Sr3PbCu2O6 (P-1)

This crystal was built from Ba2CuO3 (Immm) by replacing Ba by Sr, then replacing 25% of the Sr by Pb in an ordered pattern, then rearranging the Pb and Sr atoms into a pattern of space group P-1.

Our DFT code relaxed the cell in PBEsol, with our DFT code's soft PAW datasets, plane waves to 420 eV, Gaussian smearing of 0.02 eV. A copy was also relaxed with the machine-learned potential SevenNet-l3i5 and the hybrid HSE06 (our DFT code).

Computing times, on virtual CPUs of a shared AMD EPYC server
Method | k-points | One run
PBEsol (our DFT code) | 3×3×3 | 66 s on 1 CPU
r2SCAN (our DFT code) | 3×3×3 | 50 s on 1 CPU
SCAN+rVV10 (VASP) | 3×3×3 | not given
HSE06 (our DFT code) | 3×3×3 | 81 s on 4 CPUs
HSE12s (our DFT code) | 3×3×3 | 76 s on 4 CPUs
SevenNet-l3i5 | n/a | under 1 s on 1 CPU
One run is the wall time to compute the 24-atom cell from scratch, at fixed geometry with those k-points, plus any analysis of its bands, orbitals and charges, which differs between methods. Semilocal runs correct the energies, forces and stresses of HSE06 (our DFT code) and HSE12s (our DFT code) for a coarse k-mesh, and a single run's time leaves them out.

A review of the runs doubts the volume per atom and band gap from HSE06 (our DFT code) and HSE12s (our DFT code), as this method may have relaxed the cell to another structure than the given one. A review of the runs doubts the volume per atom and band gap from HSE06 (our DFT code) and HSE12s (our DFT code), as a missing or small moment may come from starting with too little spin, or none.

Property | PBEsol | SevenNet-l3i5 | HSE06
Formation energy (eV/atom) | −1.845 | −1.782 | −1.720
Volume per atom (Å³) | 14.34 | 15.03 | 14.79
Bulk modulus (GPa) | 107 | 94 | n/a
Shear modulus (GPa) | 52 | 44 | n/a
Debye temperature from elasticity (K) | 380 | 355 | n/a

It has no band gap in PBEsol. The hybrid HSE06 in the program VASP has no result, as it failed a test of convergence.

At 0 K, PBEsol finds no imaginary vibration at the zone centre. In PBEsol another ordering, of space group P1, lies 3 meV/atom lower.

data_Sr3PbCu2O6
_symmetry_space_group_name_H-M 'P-1'
_symmetry_Int_Tables_number 2
_cell_length_a 6.799
_cell_length_b 7.003
_cell_length_c 7.839
_cell_angle_alpha 89.93
_cell_angle_beta 73.2
_cell_angle_gamma 75.08
loop_
_atom_site_label
_atom_site_fract_x
_atom_site_fract_y
_atom_site_fract_z
O1 0.0008 0.0045 0.2499
O2 0.0014 0.4964 0.2481
O3 0.6964 0.5829 0.0807
O4 0.6925 0.0734 0.5739
O5 0.3082 0.418 0.4269
O6 0.6933 0.0723 0.0802
Cu1 0 0.5 0.5
Cu2 0 0 0
Cu3 0 0 0.5
Cu4 0 0.5 0
Pb1 0.2955 0.6778 0.1781
Sr1 0.2915 0.1769 0.6773
Sr2 0.7047 0.3249 0.3227
Sr3 0.2963 0.1775 0.1748